Relaxed structures: GaAl3B2As6

In GaAl3B2As6, one Al atom in 9 (site 1 of 3) was replaced by Zn or Sn. All runs used one cell of 36 atoms, in which the atoms and the lattice relaxed.

GaAl3B2As6 (Cm), relaxed in PBE (VASP):
{"group": "Cm", "cell": {"a": 12.801, "b": 3.821, "c": 10.973, "beta": 115.63}, "sites": [["Al", "2a", 0.1652, 0.5, 0.3228], ["Al", "2a", 0.3334, 0, 0.6779], ["Al", "2a", 0.4983, 0.5, 0.4985], ["As", "2a", 0.0175, 0.5, 0.8744], ["As", "2a", 0.1695, 0, 0.7396], ["As", "2a", 0.185, 0, 0.201], ["As", "2a", 0.3227, 0.5, 0.0425], ["As", "2a", 0.3263, 0.5, 0.5426], ["As", "2a", 0.4821, 0, 0.3451], ["B", "2a", 0.1713, 0.5, 0.8499], ["B", "2a", 0.3279, 0, 0.1554], ["Ga", "2a", 0.0008, 0, 0.0004]]}

Zn substituting for Al (site 1 of 3) in GaAl3B2As6 (Cm), 1 in 9, relaxed in PBE (VASP):
36
Lattice="-6.4274 -5.6801 0.0454 -6.4274 5.6801 0.0454 4.7447 0 -9.932" pbc="T T T"
Ga -8.111 0 -9.831
As -4.164 -1.887 -9.45
As 2.271 0 -9.49
As -4.164 1.887 -9.45
B 1.803 -1.894 -8.369
B 1.803 1.894 -8.369
B -4.629 0 -8.325
As -0.242 -1.891 -7.924
As -6.673 0 -7.875
As -0.242 1.891 -7.924
Al -1.087 -3.785 -6.679
Al -1.097 0 -6.692
Al -1.087 3.785 -6.679
As -3.537 -3.796 -6.458
As -3.542 0 -6.46
As -3.537 3.796 -6.458
Al -4.08 -1.9 -4.928
Al 2.356 0 -4.943
Al -4.08 1.9 -4.928
As -6.468 -1.864 -4.49
As -0.063 0 -4.531
As -6.468 1.864 -4.49
Al -7.053 -3.758 -3.148
Zn -7.104 0 -3.107
Al -7.053 3.758 -3.148
As -3.012 -1.904 -2.553
As -3.012 1.904 -2.553
As -9.442 0 -2.498
B -3.513 0 -1.452
B -9.955 -1.879 -1.417
B -9.955 1.879 -1.417
As -5.61 -3.779 -1.213
As -5.588 0 -1.249
As -5.61 3.779 -1.213
Ga -6.426 -1.871 0.045
Ga -6.426 1.871 0.045

Sn substituting for Al (site 1 of 3) in GaAl3B2As6 (Cm), 1 in 9, relaxed in PBE (VASP):
36
Lattice="-6.4212 -5.7767 0.0303 -6.4212 5.7767 0.0303 4.7166 0 -9.9516" pbc="T T T"
Ga -1.719 -1.957 -9.889
Ga -8.119 0 -9.885
Ga -1.719 1.957 -9.889
As -4.202 -1.927 -9.474
As 2.241 0 -9.501
As -4.202 1.927 -9.474
B 1.773 -1.926 -8.401
B -4.649 0 -8.373
B 1.773 1.926 -8.401
As -0.272 -1.921 -7.926
As -6.689 0 -7.908
As -0.272 1.921 -7.926
Al -1.121 -3.858 -6.762
Al -1.121 3.858 -6.762
Al -1.116 0 -6.729
As -3.563 -3.858 -6.494
As -3.563 0 -6.5
As -3.563 3.858 -6.494
Al -3.995 -1.926 -4.968
Al 2.315 0 -5.021
Al -3.995 1.926 -4.968
As -6.425 -2.056 -4.596
As -6.425 2.056 -4.596
As -0.094 0 -4.548
Al -0.639 -1.898 -3.176
Sn -7.043 0 -3.192
Al -0.639 1.898 -3.176
As -3.029 -1.924 -2.551
As -3.029 1.924 -2.551
As -9.585 0 -2.517
B -3.477 0 -1.469
B -9.942 -1.958 -1.428
B -9.942 1.958 -1.428
As -5.609 -3.847 -1.215
As -5.609 3.847 -1.215
As -5.546 0 -1.094
